Crystal record: YTh3N4 (Pm-3m)

This crystal was modelled from ThSe (Fm-3m) by replacing Se by N, then replacing 25% of the Th by Y in an ordered pattern.

How was it computed?
Structure relaxed by r2SCAN in our DFT code. Relaxed separately: PBEsol (our DFT code) and the machine-learned potential PET-MAD-S 1.6.

Computing times, on virtual CPUs of a shared Intel Xeon (Granite Rapids) server
Method | k-points | One run
r2SCAN (our DFT code) | 7×7×7 | 35 s on 1 CPU
r2SCAN (VASP) | 7×7×7 | not given
PBEsol (our DFT code) | 7×7×7 | 32 s on 1 CPU
PET-MAD-S 1.6 | n/a | under 1 s on 1 CPU
One run is the wall time to compute the 8-atom cell from scratch, at fixed geometry with those k-points, plus any analysis of its bands, orbitals and charges, which differs between methods.

The density of states is a broadened average over interpolated bands, and can be 20% or more from the value at the Fermi level itself.

Where are the atoms?
The crystal is cubic (Pm-3m). Its primitive cell in JSON:
{"lattice_angstrom": [[0.0, 0.0, 5.1141], [0.0, -5.1141, 0.0], [5.1141, 0.0, 0.0]], "species": ["N", "N", "N", "N", "Y", "Th", "Th", "Th"], "fractional": [[0.0, 0.0, 0.0], [0.0, 0.5, 0.5], [0.5, 0.0, 0.5], [0.5, 0.5, 0.0], [0.5, 0.5, 0.5], [0.5, 0.0, 0.0], [0.0, 0.5, 0.0], [0.0, 0.0, 0.5]]}

What does the calculation predict?
Formation energy (eV/atom): r2SCAN gives −1.776, PBEsol gives −1.708, PET-MAD-S 1.6 gives −1.814
Volume per atom (Å³): r2SCAN gives 16.72, PBEsol gives 16.31, PET-MAD-S 1.6 gives 16.42
Bulk modulus (GPa): PBEsol gives 187, PET-MAD-S 1.6 gives 161
Density of states within 0.4 eV of E_F (states/eV per atom): r2SCAN gives 0.37, PBEsol gives 0.38
Shear modulus (GPa): PBEsol gives 97, PET-MAD-S 1.6 gives 82

It has no band gap in r2SCAN, and the states at the Fermi level are mainly Th d and Th f.

What is known of its stability?
At 0 K, r2SCAN finds no imaginary vibration at the zone centre.